Relaxed structures: KTiSe2

Films of KTiSe2 with (11-20) faces were cut to different thicknesses. Each has the bulk's composition, and bare surfaces. Indices refer to the conventional cell of the ordered crystal (R3m). The in-plane lattice was held at the bulk's, and all atoms relaxed.

The (11-20) surface of KTiSe2 (R3m), 3.7 Å film, spin-polarized, relaxed in PBEsol (Quantum ESPRESSO):
8
Lattice="7.9204 0.0022 0 -1.7588 6.2175 0 0 0 14.8694" pbc="T T F"
K 3.313 3.448 6.21
Se 6.296 1.548 6.268
Se 0.327 5.367 6.267
Ti 0.231 0.348 7.389
Ti -0.648 3.456 7.48
Se 1.206 2.258 8.602
Se 5.417 4.657 8.601
K 4.192 0.339 8.66

The (11-20) surface of KTiSe2 (R3m), 5.6 Å film, spin-polarized, relaxed in PBEsol (Quantum ESPRESSO):
12
Lattice="7.9204 0.0022 0 -1.7588 6.2175 0 0 0 16.7389" pbc="T T F"
K 3.176 4.374 5.904
Se 6.656 0.948 6.382
Se 0.081 5.424 6.413
Ti -0.619 3.191 7.102
Ti 0.27 0.093 8.369
K 4.096 0.849 8.369
Se 1.407 2.444 8.369
Se 5.261 3.98 8.369
Ti -0.619 3.191 9.637
Se 0.081 5.424 10.326
Se 6.656 0.948 10.357
K 3.176 4.374 10.835

The (11-20) surface of KTiSe2 (R3m), 7.5 Å film, spin-polarized, relaxed in PBEsol (Quantum ESPRESSO):
16
Lattice="7.9204 0.0022 0 -1.7588 6.2175 0 0 0 18.6083" pbc="T T F"
K 4.674 4.412 5.304
Se 6.582 1.258 6.171
Se -0.278 5.274 6.19
Ti -0.716 3.243 7.393
K 3.789 0.86 7.741
Ti 0.024 0.082 8.197
Se 5.17 3.905 8.585
Se 1.09 2.385 8.757
Se 0.21 5.494 9.852
Se 6.049 0.797 10.023
Ti -0.856 3.191 10.411
K 2.909 3.969 10.867
Ti 0.164 0.134 11.216
Se 0.601 2.166 12.419
Se 5.702 4.367 12.437
K 5.553 1.304 13.305
